Relaxed structures: YHf2Rh3

Films of YHf2Rh3 were cut with (110) or (101) faces. Each has the bulk's composition, and bare surfaces. Indices refer to the conventional cell of the ordered crystal (P4/mmm). The in-plane lattice was held at the bulk's, and all atoms relaxed.

The (110) surface of YHf2Rh3 (P4/mmm), 9.1 Å film, relaxed in r2SCAN:
24
Lattice="10.4372 0 0 0 4.5863 0 0 0 19.8359" pbc="T T F"
Y 0 2.293 6.182
Hf 3.542 2.293 6.495
Hf 6.895 2.293 6.495
Rh 2.028 0 6.666
Rh 5.219 0 6.738
Rh 8.409 0 6.666
Y 0 0 8.7
Rh 2.017 2.293 8.726
Rh 8.421 2.293 8.726
Hf 3.522 0 8.78
Hf 6.915 0 8.78
Rh 5.219 2.293 8.769
Rh 2.017 0 11.11
Rh 5.219 0 11.067
Rh 8.421 0 11.11
Y 0 2.293 11.136
Hf 3.522 2.293 11.056
Hf 6.915 2.293 11.056
Rh 5.219 2.293 13.098
Rh 2.028 2.293 13.17
Rh 8.409 2.293 13.17
Hf 3.542 0 13.341
Hf 6.895 0 13.341
Y 0 0 13.654

The (110) surface of YHf2Rh3 (P4/mmm), 9.1 Å film, relaxed in PBEsol:
24
Lattice="10.3242 0 0 0 4.5572 0 0 0 19.8359" pbc="T T F"
Y 0 2.279 6.216
Hf 3.498 2.279 6.512
Hf 6.827 2.279 6.512
Rh 1.986 0 6.687
Rh 8.338 0 6.687
Rh 5.162 0 6.752
Y 0 0 8.715
Rh 1.97 2.279 8.729
Rh 8.354 2.279 8.729
Hf 3.478 0 8.791
Hf 6.846 0 8.791
Rh 5.162 2.279 8.77
Hf 3.478 2.279 11.045
Hf 6.846 2.279 11.045
Rh 1.97 0 11.107
Rh 5.162 0 11.066
Rh 8.354 0 11.107
Y 0 2.279 11.121
Rh 1.986 2.279 13.149
Rh 5.162 2.279 13.084
Rh 8.338 2.279 13.149
Hf 3.498 0 13.324
Hf 6.827 0 13.324
Y 0 0 13.62

The (101) surface of YHf2Rh3 (P4/mmm), 9.2 Å film, relaxed in r2SCAN:
18
Lattice="10.9294 0 0 0 3.243 0 0 0 21.2357" pbc="T T F"
Hf 6.379 0 6.702
Rh 1.316 1.622 6.817
Y 10.038 0 7.403
Rh 4.637 1.622 7.765
Hf 2.476 0 8.432
Rh 7.559 1.622 8.444
Rh 0.428 1.622 9.589
Hf 5.632 0 9.724
Y 8.989 0 10.618
Rh 3.524 1.622 10.618
Hf 1.416 0 11.511
Rh 6.62 1.622 11.647
Hf 4.572 0 12.803
Rh 10.419 1.622 12.792
Rh 2.411 1.622 13.471
Y 7.939 0 13.833
Rh 5.732 1.622 14.418
Hf 0.669 0 14.534

The (101) surface of YHf2Rh3 (P4/mmm), 9.2 Å film, relaxed in PBEsol:
18
Lattice="10.8154 0 0 0 3.2225 0 0 0 21.2357" pbc="T T F"
Hf 6.339 0 6.721
Rh 1.305 1.611 6.838
Y 9.935 0 7.399
Rh 4.596 1.611 7.778
Hf 2.449 0 8.457
Rh 7.504 1.611 8.467
Rh 0.402 1.611 9.583
Hf 5.588 0 9.729
Y 8.895 0 10.618
Rh 3.487 1.611 10.618
Hf 1.387 0 11.507
Rh 6.572 1.611 11.652
Hf 4.526 0 12.779
Rh 10.286 1.611 12.769
Rh 2.379 1.611 13.457
Y 7.855 0 13.836
Rh 5.67 1.611 14.397
Hf 0.635 0 14.515
